Relaxed structures: Mg2SiO4

Biaxial strain was applied to Mg2SiO4 in the (10-10) plane. Positive strain is tensile. Indices refer to the conventional cell of the ordered crystal (P-3m1). The atoms and the rest of the lattice relaxed, so that the only stress is the imposed one.

Mg2SiO4 (P-3m1), -3% biaxial strain in the (10-10) plane, relaxed in PBEsol:
{"group": "C2/m", "cell": {"a": 10.613, "b": 5.769, "c": 4.647, "beta": 90.44}, "sites": [["Mg", "2a", 0, 0, 0], ["Mg", "2d", 0, 0.5, 0.5], ["Mg", "4f", 0.25, 0.25, 0.5], ["O", "4i", 0.1631, 0.5, 0.7263], ["O", "4i", 0.1948, 0, 0.7801], ["O", "8j", 0.0923, 0.2755, 0.2238], ["Si", "4i", 0.1629, 0.5, 0.072]]}

Mg2SiO4 (P-3m1), -1.5% biaxial strain in the (10-10) plane, relaxed in PBEsol:
{"group": "C2/m", "cell": {"a": 10.441, "b": 5.858, "c": 4.719, "beta": 90.22}, "sites": [["Mg", "2a", 0, 0, 0], ["Mg", "2d", 0, 0.5, 0.5], ["Mg", "4f", 0.25, 0.25, 0.5], ["O", "4i", 0.165, 0.5, 0.7299], ["O", "4i", 0.191, 0, 0.7781], ["O", "8j", 0.0931, 0.2787, 0.2233], ["Si", "4i", 0.165, 0.5, 0.0721]]}

Mg2SiO4 (P-3m1), +1.5% biaxial strain in the (10-10) plane, relaxed in PBEsol:
{"group": "C2/m", "cell": {"a": 10.185, "b": 6.037, "c": 4.862, "beta": 90.2}, "sites": [["Mg", "2a", 0, 0, 0], ["Mg", "2d", 0, 0.5, 0.5], ["Mg", "4f", 0.25, 0.25, 0.5], ["O", "4i", 0.1681, 0.5, 0.2633], ["O", "4i", 0.1852, 0, 0.2234], ["O", "8j", 0.0947, 0.2849, 0.777], ["Si", "4i", 0.1681, 0.5, 0.9276]]}

Mg2SiO4 (P-3m1), +3% biaxial strain in the (10-10) plane, relaxed in PBEsol:
{"group": "C2/m", "cell": {"a": 10.087, "b": 6.126, "c": 4.934, "beta": 90.39}, "sites": [["Mg", "2a", 0, 0, 0], ["Mg", "2d", 0, 0.5, 0.5], ["Mg", "4f", 0.25, 0.25, 0.5], ["O", "4i", 0.1695, 0.5, 0.2599], ["O", "4i", 0.1827, 0, 0.2233], ["O", "8j", 0.0955, 0.288, 0.7766], ["Si", "4i", 0.1694, 0.5, 0.9272]]}

Mg2SiO4 (P-3m1), +3% biaxial strain in the (10-10) plane, other dimensions held, relaxed in PBEsol:
{"group": "C2/m", "cell": {"a": 10.301, "b": 6.126, "c": 4.934, "beta": 90.0}, "sites": [["Mg", "2a", 0, 0, 0], ["Mg", "2d", 0, 0.5, 0.5], ["Mg", "4f", 0.25, 0.25, 0.5], ["O", "4i", 0.1682, 0.5, 0.2596], ["O", "4i", 0.1859, 0, 0.2233], ["O", "8j", 0.0958, 0.2878, 0.7765], ["Si", "4i", 0.1684, 0.5, 0.9265]]}
